Crystal record: YbAl2Sb2 (P-3m1)

YbAl2Sb2 was built from YbMg2Sb2 (P-3m1) by replacing Mg by Al.

How was it computed?
The geometry is from PBEsol (VASP, 450 eV cutoff) under symmetry constraints. Values from the machine-learned potential PET-OMat-S follow a separate relaxation.

Computing times, on virtual CPUs of a shared server
Method | k-points | Work | Runs | Total CPU time
PBEsol (VASP) | 9×9×5 | 5 cells of 5 atoms, relaxed, with elastic constants | 151 | 6.9 h
This crystal was computed as one of a series. A total includes any relaxation, mostly from another method's geometry, and further runs for band edges, spin states, other properties or references, whose cells and meshes can differ.

The cell's proportions changed by 34% as it relaxed. A machine-learned potential finds that this structure, once disturbed, distorts and gains at least 47 meV per atom. The density of states is a broadened average over interpolated bands, and can be 20% or more from the value at the Fermi level itself. PBEsol: This metal's shear constants change too much with the k-mesh or smearing to give. PBEsol: The 4f electrons are frozen in the core as in Yb2+, so there are no 4f levels or moments. PBEsol (VASP): With the Yb_2 pseudopotential, volumes can be far from those in all-electron runs with the same functional: YbO's is 5% smaller and YbF2's over 10% smaller, while YbS's is 4% larger.

Where are the atoms?
data_YbAl2Sb2
_symmetry_space_group_name_H-M 'P-3m1'
_symmetry_Int_Tables_number 164
_cell_length_a 4.929
_cell_length_b 4.929
_cell_length_c 5.908
_cell_angle_alpha 90
_cell_angle_beta 90
_cell_angle_gamma 120
loop_
_atom_site_label
_atom_site_fract_x
_atom_site_fract_y
_atom_site_fract_z
Al1 0.3333 0.6667 0.277
Sb1 0.6667 0.3333 0.2581
Yb1 0 0 0

What is known of its stability?
At 0 K, PET-OMat-S finds almost no stiffness against one strain.

What does the calculation predict?
Property | Method and value
Formation energy (eV/atom) | PBEsol gives −0.317, PET-OMat-S gives −0.201
Volume per atom (Å³) | PBEsol gives 24.86, PET-OMat-S gives 25.38
Bulk modulus (GPa) | PBEsol gives 53
Density of states at E_F (states/eV per atom) | PBEsol gives 0.27

It has no band gap in PBEsol.